Relaxed structures: EuCO3

Hydrostatic pressure was applied to EuCO3. The atoms and the lattice relaxed at each pressure.

EuCO3 (R3m), at 3 GPa, spin-polarized, relaxed in PBE (VASP):
{"group": "R3m", "cell": {"a": 5.106, "c": 8.297}, "sites": [["C", "3a", 0, 0, 0.4677], ["Eu", "3a", 0, 0, 0.0284], ["O", "9b", 0.0399, 0.52, 0.1306]]}

EuCO3 (R3m), at 6 GPa, spin-polarized, relaxed in PBE (VASP):
{"group": "R3m", "cell": {"a": 5.078, "c": 7.993}, "sites": [["C", "3a", 0, 0, 0.4665], ["Eu", "3a", 0, 0, 0.0338], ["O", "9b", 0.0387, 0.5193, 0.1292]]}

EuCO3 (R3m), at 12 GPa, spin-polarized, relaxed in PBE (VASP):
{"group": "R3m", "cell": {"a": 5.042, "c": 7.498}, "sites": [["C", "3a", 0, 0, 0.4645], ["Eu", "3a", 0, 0, 0.044], ["O", "9b", 0.037, 0.5185, 0.1265]]}
